Crystal record: Ta2NbPd (P4/mmm)

Ta2NbPd was modelled from Ta2NbIr (P4/mmm) by replacing Ir by Pd.

How was it computed?
Structure relaxed by r2SCAN in our DFT code. Relaxed separately: the hybrid HSE06 (our DFT code), PBEsol (our DFT code) and the machine-learned potential PET-OMat-S.

Computing times, on virtual CPUs of a shared AMD EPYC server
Method | k-points | One run
r2SCAN (our DFT code) | 9×9×12 | 35 s on 1 CPU
r2SCAN (GPAW) | 9×9×12 | not given
PBEsol (our DFT code) | 9×9×12 | 19 s on 1 CPU
r2SCAN-L (VASP) | 9×9×12 | not given
r2SCAN+SOC (our DFT code) | 9×9×12 | 49 s on 1 CPU
HSE06 (our DFT code) | 7×7×10 | 24 s on 4 CPUs
PET-OMat-S | n/a | under 1 s on 1 CPU
One run is the wall time to compute the 4-atom cell from scratch, at fixed geometry with those k-points, plus any analysis of its bands, orbitals and charges, which differs between methods.

A machine-learned potential finds that this structure, once disturbed, distorts and gains at least 11 meV per atom. The Fermi velocity is from interpolated bands, which at times puts it 10 to 20% too low. HSE06 tends to make a metal's bands too wide and its moments too large, so a GGA is often nearer to measurement. The density of states is a broadened average over interpolated bands, and can be 20% or more from the value at the Fermi level itself.

What does the calculation predict?
Property | r2SCAN | HSE06 | PBEsol | PET-OMat-S
Formation energy (eV/atom) | −0.108 | −0.152 | −0.131 | −0.120
Volume per atom (Å³) | 17.06 | 16.99 | 16.73 | 17.39
Bulk modulus (GPa) | n/a | n/a | 214 | 190
Density of states at E_F (states/eV per atom) | 0.90 | 0.73 | 0.92 | n/a
Shear modulus (GPa) | n/a | n/a | 72 | 60
Debye temperature from elasticity (K) | n/a | n/a | 297 | 274
Highest phonon at Γ (cm⁻¹) | n/a | 228 | 226 | 212
Mean Fermi velocity (10⁵ m/s) | 3.9 | 4.4 | 3.8 | n/a

It has no band gap in r2SCAN. It has none in HSE06 either.

What is known of its stability?
At 0 K, PBEsol finds no imaginary vibration at the zone centre, though PET-OMat-S finds it unstable, with imaginary vibration in a supercell of 64 atoms (down to 84i cm⁻¹).

Where are the atoms?
The crystal is tetragonal (P4/mmm). Its primitive cell in POSCAR format:
Ta2NbPd
1.0
4.5187 0 0
0 4.5187 0
0 0 3.3419
Nb Ta Pd
1 2 1
Direct
0 0 0
0 0.5 0.5
0.5 0 0.5
0.5 0.5 0